Relaxed structures: PbSb2O6

In PbSb2O6, a fraction x of the Sb atoms was replaced by As. Every composition used one cell of 9 atoms with 2 of these sites, and the atoms and the lattice relaxed.

PbSbAsO6 (P312), relaxed in PBEsol (VASP):
{"group": "P312", "cell": {"a": 5.137, "c": 5.41}, "sites": [["As", "1b", 0, 0, 0.5], ["O", "6l", 0.3134, 0.0377, 0.3005], ["Pb", "1c", "1/3", "2/3", 0], ["Sb", "1f", "2/3", "1/3", 0.5]]}
